Relaxed structures: VAl3

The amount of Cr in VAl3 was varied, by putting it in place of one V atom in cells of 36 and 20 atoms. In each cell the atoms and the lattice relaxed.

Cr substituting for V in VAl3 (I4/mmm), 11.1% Cr, spin-polarized, relaxed in PBEsol (VASP):
{"group": "I4/mmm", "cell": {"a": 11.212, "c": 8.223}, "sites": [["Al", "2b", 0, 0, 0.5], ["Al", "4d", 0, 0.5, 0.25], ["Al", "8h", 0.1658, 0.1658, 0], ["Al", "8j", 0, 0.3333, 0.5], ["Al", "16k", 0.1667, 0.3333, 0.25], ["Al", "16n", 0, 0.1667, 0.2495], ["Cr", "2a", 0, 0, 0], ["V", "8h", 0.1663, 0.1663, 0.5], ["V", "8i", 0, 0.3334, 0]]}

Cr substituting for V in VAl3 (I4/mmm), 20% Cr, spin-polarized, relaxed in PBEsol (VASP):
{"group": "I4/m", "cell": {"a": 8.356, "c": 8.204}, "sites": [["Al", "2b", 0, 0, 0.5], ["Al", "4d", 0, 0.5, 0.25], ["Al", "8h", 0.0991, 0.7021, 0], ["Al", "16i", 0.1001, 0.1998, 0.2498], ["Cr", "2a", 0, 0, 0], ["V", "8h", 0.0987, 0.7011, 0.5]]}
